Relaxed structures: YNbO4

The amount of Te in YNbO4 was varied, by putting it in place of one Nb atom in cells of 60 and 24 atoms. In each cell the atoms and the lattice relaxed.

YNbO4 (I41/a), relaxed in N12 (VASP):
{"group": "I4_1/a", "origin": 2, "cell": {"a": 5.155, "c": 10.898}, "sites": [["Nb", "4a", 0, 0.25, 0.125], ["O", "16f", 0.176, 0.499, 0.7856], ["Y", "4b", 0, 0.25, 0.625]]}

Te substituting for Nb in YNbO4 (I41/a), 10% Te, spin-polarized, relaxed in HSE06 (our DFT code):
{"group": "I-4", "cell": {"a": 11.616, "c": 11.002}, "sites": [["Nb", "2c", 0, 0.5, 0.25], ["Nb", "8g", 0.0996, 0.8009, 0.7459], ["Nb", "8g", 0.1018, 0.2994, 0.9968], ["O", "8g", 0.016, 0.6357, 0.3381], ["O", "8g", 0.0275, 0.139, 0.4071], ["O", "8g", 0.0322, 0.6808, 0.0871], ["O", "8g", 0.038, 0.1798, 0.6607], ["O", "8g", 0.0634, 0.6206, 0.59], ["O", "8g", 0.0667, 0.1191, 0.1627], ["O", "8g", 0.078, 0.6678, 0.838], ["O", "8g", 0.082, 0.1621, 0.9124], ["O", "8g", 0.2178, 0.7346, 0.4112], ["O", "8g", 0.2242, 0.2361, 0.3405], ["Te", "2b", 0, 0, 0.5], ["Y", "2a", 0, 0, 0], ["Y", "2d", 0, 0.5, 0.75], ["Y", "8g", 0.0986, 0.799, 0.2491], ["Y", "8g", 0.1027, 0.3029, 0.5014]]}

Te substituting for Nb in YNbO4 (I41/a), 10% Te, spin-polarized, relaxed in PBEsol (our DFT code):
{"group": "I-4", "cell": {"a": 11.581, "c": 10.908}, "sites": [["Nb", "2c", 0, 0.5, 0.25], ["Nb", "8g", 0.0994, 0.8014, 0.7446], ["Nb", "8g", 0.1022, 0.2992, 0.9957], ["O", "8g", 0.0164, 0.6368, 0.3396], ["O", "8g", 0.0317, 0.1399, 0.4041], ["O", "8g", 0.0322, 0.6793, 0.0884], ["O", "8g", 0.0394, 0.1772, 0.6581], ["O", "8g", 0.0621, 0.6228, 0.592], ["O", "8g", 0.0665, 0.1207, 0.1607], ["O", "8g", 0.0757, 0.6678, 0.8394], ["O", "8g", 0.0806, 0.1608, 0.9103], ["O", "8g", 0.2188, 0.7351, 0.4093], ["O", "8g", 0.227, 0.237, 0.3425], ["Te", "2b", 0, 0, 0.5], ["Y", "2a", 0, 0, 0], ["Y", "2d", 0, 0.5, 0.75], ["Y", "8g", 0.0978, 0.7987, 0.2492], ["Y", "8g", 0.1036, 0.3033, 0.5017]]}

Te substituting for Nb in YNbO4 (I41/a), 10% Te, spin-polarized, relaxed in r2SCAN (our DFT code):
{"group": "I-4", "cell": {"a": 11.641, "c": 11.007}, "sites": [["Nb", "2c", 0, 0.5, 0.25], ["Nb", "8g", 0.0998, 0.8008, 0.7466], ["Nb", "8g", 0.1016, 0.2994, 0.9975], ["O", "8g", 0.0174, 0.636, 0.3389], ["O", "8g", 0.0276, 0.1394, 0.4064], ["O", "8g", 0.0331, 0.68, 0.0881], ["O", "8g", 0.0381, 0.1798, 0.6607], ["O", "8g", 0.0633, 0.6211, 0.5902], ["O", "8g", 0.066, 0.12, 0.1615], ["O", "8g", 0.0776, 0.6669, 0.8387], ["O", "8g", 0.0809, 0.1623, 0.9116], ["O", "8g", 0.2191, 0.735, 0.4101], ["O", "8g", 0.2244, 0.2362, 0.3411], ["Te", "2b", 0, 0, 0.5], ["Y", "2a", 0, 0, 0], ["Y", "2d", 0, 0.5, 0.75], ["Y", "8g", 0.099, 0.7991, 0.249], ["Y", "8g", 0.1024, 0.3028, 0.5014]]}

Te substituting for Nb in YNbO4 (I41/a), 10% Te, spin-polarized, relaxed in N12 (VASP):
{"group": "I-4", "cell": {"a": 11.545, "c": 10.917}, "sites": [["Nb", "2c", 0, 0.5, 0.25], ["Nb", "8g", 0.0998, 0.8011, 0.746], ["Nb", "8g", 0.1017, 0.2994, 0.9971], ["O", "8g", 0.0165, 0.636, 0.3386], ["O", "8g", 0.028, 0.1402, 0.4059], ["O", "8g", 0.0329, 0.6808, 0.0876], ["O", "8g", 0.0381, 0.1793, 0.66], ["O", "8g", 0.063, 0.6205, 0.5902], ["O", "8g", 0.0661, 0.1193, 0.1617], ["O", "8g", 0.0781, 0.6672, 0.8381], ["O", "8g", 0.0817, 0.162, 0.9117], ["O", "8g", 0.2181, 0.7352, 0.4108], ["O", "8g", 0.2241, 0.2366, 0.3406], ["Te", "2b", 0, 0, 0.5], ["Y", "2a", 0, 0, 0], ["Y", "2d", 0, 0.5, 0.75], ["Y", "8g", 0.0987, 0.799, 0.2491], ["Y", "8g", 0.1027, 0.3029, 0.5014]]}

Te substituting for Nb in YNbO4 (I41/a), 10% Te, spin-polarized, relaxed in r2SCAN+rVV10 (our DFT code):
{"group": "I-4", "cell": {"a": 11.609, "c": 10.949}, "sites": [["Nb", "2c", 0, 0.5, 0.25], ["Nb", "8g", 0.0998, 0.8008, 0.7465], ["Nb", "8g", 0.1016, 0.2994, 0.9973], ["O", "8g", 0.0181, 0.6362, 0.3396], ["O", "8g", 0.0288, 0.1393, 0.4056], ["O", "8g", 0.033, 0.6791, 0.0888], ["O", "8g", 0.0383, 0.1789, 0.6599], ["O", "8g", 0.0631, 0.622, 0.591], ["O", "8g", 0.066, 0.1208, 0.1608], ["O", "8g", 0.0766, 0.6669, 0.8394], ["O", "8g", 0.0801, 0.1621, 0.9109], ["O", "8g", 0.2198, 0.7351, 0.4094], ["O", "8g", 0.2254, 0.2363, 0.3419], ["Te", "2b", 0, 0, 0.5], ["Y", "2a", 0, 0, 0], ["Y", "2d", 0, 0.5, 0.75], ["Y", "8g", 0.0989, 0.7991, 0.249], ["Y", "8g", 0.1025, 0.3028, 0.5014]]}

Te substituting for Nb in YNbO4 (I41/a), 25% Te, spin-polarized, relaxed in HSE06 (our DFT code) (doubtful: a reported test of magnetic order or of stability may not show what is said of it):
24
Lattice="-2.6607 -2.7766 5.5004 -2.6607 -2.7766 -5.5004 4.8606 -5.092 0" pbc="T T T"
Y -2.657 -2.777 -5.456
O 1.022 -6.105 -4.559
O -1.464 -4.553 -4.623
Nb -0.346 -7.984 -2.519
Te -0.115 -2.661 -2.486
O -1.285 -4.105 -1.765
O 0.768 -6.63 -1.726
O -1.751 -6.771 -1.015
O 3.266 -6.487 -0.982
O -3.801 -4.104 -1.015
O 1.364 -3.928 -0.982
Nb 2.158 -7.861 -0.204
Y -0.234 -5.322 0.044
O 0.947 -7.086 0.941
O -1.427 -3.546 0.878
O -1.567 -6.232 1.806
O 3.536 -5.979 1.834
O -3.985 -4.643 1.806
O 1.094 -4.435 1.834
Y -0.346 -7.984 2.728
Y -0.115 -2.661 2.655
O -1.606 -3.995 3.735
O 1.201 -6.561 3.774
Nb -0.189 -5.33 5.296

Te substituting for Nb in YNbO4 (I41/a), 25% Te, spin-polarized, relaxed in PBEsol (our DFT code) (doubtful: a reported test of magnetic order or of stability may not show what is said of it):
24
Lattice="-2.5977 -2.6011 5.4659 -2.5977 -2.6011 -5.4659 5.1845 -5.1912 0" pbc="T T T"
O 1.28 -6.128 -4.488
O -1.303 -4.26 -4.471
Nb -0.008 -7.795 -2.725
Y 2.589 -5.194 -2.719
Te -0.003 -2.598 -2.726
O 0.925 -6.487 -1.754
O -1 -3.928 -1.69
O -1.644 -6.503 -0.999
O 3.511 -6.502 -0.979
O -3.557 -3.896 -0.999
O 1.668 -3.886 -0.979
Nb -2.595 -7.771 -0.004
Y 0.024 -5.201 0.001
Y 5.155 -5.187 0.001
Nb -2.606 -2.627 -0.004
O 1.302 -6.861 0.978
O -1.3 -3.538 0.995
O -1.279 -6.194 1.693
O -3.922 -4.205 1.693
O 3.889 -6.114 1.753
O 1.29 -4.274 1.753
Y -0.003 -2.598 2.717
O 1.656 -6.502 3.712
O -1.603 -3.87 3.776

Te substituting for Nb in YNbO4 (I41/a), 25% Te, spin-polarized, relaxed in r2SCAN (our DFT code) (doubtful: a reported test of magnetic order or of stability may not show what is said of it):
24
Lattice="-2.6665 -2.7769 5.505 -2.6665 -2.7769 -5.505 4.8848 -5.1058 0" pbc="T T T"
Y -2.664 -2.777 -5.463
O 1.036 -6.121 -4.554
O -1.468 -4.551 -4.61
Nb -0.336 -7.995 -2.534
Te -0.112 -2.665 -2.498
O -1.287 -4.108 -1.756
O 0.777 -6.636 -1.73
O -1.75 -6.771 -1.018
O 3.287 -6.5 -0.985
O -3.807 -4.112 -1.018
O 1.374 -3.936 -0.985
Nb 2.18 -7.881 -0.194
Y -0.226 -5.329 0.042
O -1.423 -3.556 0.895
O 0.958 -7.092 0.951
O -1.565 -6.248 1.793
O 3.561 -5.999 1.821
O -3.992 -4.636 1.793
O 1.1 -4.436 1.821
Y -0.336 -7.995 2.73
Y -0.112 -2.665 2.663
O -1.603 -3.999 3.749
O 1.217 -6.577 3.775
Nb -0.185 -5.332 5.311

Te substituting for Nb in YNbO4 (I41/a), 25% Te, spin-polarized, relaxed in N12 (VASP) (doubtful: a reported test of magnetic order or of stability may not show what is said of it):
24
Lattice="-2.6387 -2.7429 5.4615 -2.6387 -2.7429 -5.4615 4.8633 -5.0715 0" pbc="T T T"
Y 2.227 -7.81 -5.419
O -1.444 -4.497 -4.561
O 1.04 -6.071 -4.525
Nb -0.311 -7.918 -2.525
Te -0.104 -2.639 -2.487
O 0.779 -6.57 -1.719
O -1.261 -4.066 -1.72
O -1.73 -6.699 -1.01
O 3.293 -6.465 -0.992
O -3.755 -4.065 -1.01
O 1.363 -3.885 -0.992
Nb 2.195 -7.82 -0.183
Y -0.209 -5.283 0.043
O 0.978 -7.022 0.937
O -1.401 -3.524 0.901
O -1.512 -6.196 1.766
O 3.554 -5.957 1.807
O -3.972 -4.568 1.766
O 1.102 -4.393 1.807
Y -0.311 -7.918 2.703
Y -0.104 -2.639 2.651
O 1.238 -6.523 3.742
O -1.585 -3.955 3.741
Nb -0.177 -5.274 5.279

Te substituting for Nb in YNbO4 (I41/a), 25% Te, spin-polarized, relaxed in r2SCAN+rVV10 (our DFT code) (doubtful: a reported test of magnetic order or of stability may not show what is said of it):
24
Lattice="-2.6623 -2.7721 5.4799 -2.6623 -2.7721 -5.4799 4.8676 -5.0878 0" pbc="T T T"
Y -2.66 -2.773 -5.436
O -1.467 -4.539 -4.581
O 1.027 -6.106 -4.524
Nb -0.343 -7.974 -2.521
Te -0.114 -2.658 -2.485
O 0.779 -6.62 -1.717
O -1.297 -4.092 -1.744
O -1.742 -6.755 -1.019
O 3.282 -6.481 -0.983
O -3.811 -4.105 -1.019
O 1.358 -3.923 -0.983
Nb 2.166 -7.859 -0.196
Y -0.23 -5.315 0.044
O -1.424 -3.549 0.899
O 0.95 -7.07 0.956
O -1.568 -6.236 1.775
O 3.545 -5.982 1.804
O -3.985 -4.624 1.775
O 1.094 -4.422 1.804
Y -0.343 -7.974 2.716
Y -0.114 -2.658 2.651
O -1.594 -3.996 3.736
O 1.198 -6.555 3.763
Nb -0.189 -5.317 5.284
